Relaxed structures: BaSrF4

Biaxial strain was applied to BaSrF4 in the (100) plane. Positive strain is tensile. Indices refer to the conventional cell of the ordered crystal (P4/mmm). On the cubic axes of the simpler crystal in which Sr and Ba aren't told apart, (100) is of the type {110}. The atoms and the rest of the lattice relaxed, so that the only stress is the imposed one.

BaSrF4 (P4/mmm), relaxed in PBE (Quantum ESPRESSO):
{"group": "P4/mmm", "cell": {"a": 4.278, "c": 6.107}, "sites": [["Ba", "1d", 0.5, 0.5, 0.5], ["F", "4i", 0, 0.5, 0.2355], ["Sr", "1a", 0, 0, 0]]}

BaSrF4 (P4/mmm), relaxed in PBE+D3(BJ) (CP2K):
{"group": "P4/mmm", "cell": {"a": 4.278, "c": 6.102}, "sites": [["Ba", "1d", 0.5, 0.5, 0.5], ["F", "4i", 0, 0.5, 0.2354], ["Sr", "1a", 0, 0, 0]]}

BaSrF4 (P4/mmm), -1% biaxial strain in the (100) plane, relaxed in PBE (Quantum ESPRESSO):
{"group": "Pmmm", "cell": {"a": 4.235, "b": 4.314, "c": 6.046}, "sites": [["Ba", "1h", 0.5, 0.5, 0.5], ["F", "2r", 0, 0.5, 0.2339], ["F", "2s", 0.5, 0, 0.237], ["Sr", "1a", 0, 0, 0]]}

BaSrF4 (P4/mmm), -1% biaxial strain in the (100) plane, relaxed in PBE+D3(BJ) (CP2K):
{"group": "Pmmm", "cell": {"a": 4.235, "b": 4.319, "c": 6.041}, "sites": [["Ba", "1h", 0.5, 0.5, 0.5], ["F", "2r", 0, 0.5, 0.2329], ["F", "2s", 0.5, 0, 0.2386], ["Sr", "1a", 0, 0, 0]]}

BaSrF4 (P4/mmm), +1% biaxial strain in the (100) plane, relaxed in PBE (Quantum ESPRESSO):
{"group": "Pmmm", "cell": {"a": 4.239, "b": 4.321, "c": 6.168}, "sites": [["Ba", "1h", 0.5, 0.5, 0.5], ["F", "2r", 0, 0.5, 0.2341], ["F", "2s", 0.5, 0, 0.237], ["Sr", "1a", 0, 0, 0]]}

BaSrF4 (P4/mmm), +1% biaxial strain in the (100) plane, relaxed in PBE+D3(BJ) (CP2K):
{"group": "Pmmm", "cell": {"a": 4.238, "b": 4.32, "c": 6.163}, "sites": [["Ba", "1h", 0.5, 0.5, 0.5], ["F", "2r", 0, 0.5, 0.233], ["F", "2s", 0.5, 0, 0.2388], ["Sr", "1a", 0, 0, 0]]}

BaSrF4 (P4/mmm), +2% biaxial strain in the (100) plane, relaxed in PBE (Quantum ESPRESSO):
{"group": "Pmmm", "cell": {"a": 4.204, "b": 4.364, "c": 6.229}, "sites": [["Ba", "1h", 0.5, 0.5, 0.5], ["F", "2r", 0, 0.5, 0.2331], ["F", "2s", 0.5, 0, 0.2383], ["Sr", "1a", 0, 0, 0]]}

BaSrF4 (P4/mmm), +2% biaxial strain in the (100) plane, relaxed in PBE+D3(BJ) (CP2K):
{"group": "Pmmm", "cell": {"a": 4.212, "b": 4.363, "c": 6.224}, "sites": [["Ba", "1h", 0.5, 0.5, 0.5], ["F", "2r", 0, 0.5, 0.2335], ["F", "2s", 0.5, 0, 0.2392], ["Sr", "1a", 0, 0, 0]]}

BaSrF4 (P4/mmm), +2% biaxial strain in the (100) plane, other dimensions held, relaxed in PBE (Quantum ESPRESSO):
{"group": "Pmmm", "cell": {"a": 4.278, "b": 4.364, "c": 6.229}, "sites": [["Ba", "1h", 0.5, 0.5, 0.5], ["F", "2r", 0, 0.5, 0.2349], ["F", "2s", 0.5, 0, 0.2373], ["Sr", "1a", 0, 0, 0]]}

BaSrF4 (P4/mmm), +2% biaxial strain in the (100) plane, other dimensions held, relaxed in PBE+D3(BJ) (CP2K):
{"group": "Pmmm", "cell": {"a": 4.278, "b": 4.363, "c": 6.224}, "sites": [["Ba", "1h", 0.5, 0.5, 0.5], ["F", "2r", 0, 0.5, 0.2346], ["F", "2s", 0.5, 0, 0.2371], ["Sr", "1a", 0, 0, 0]]}
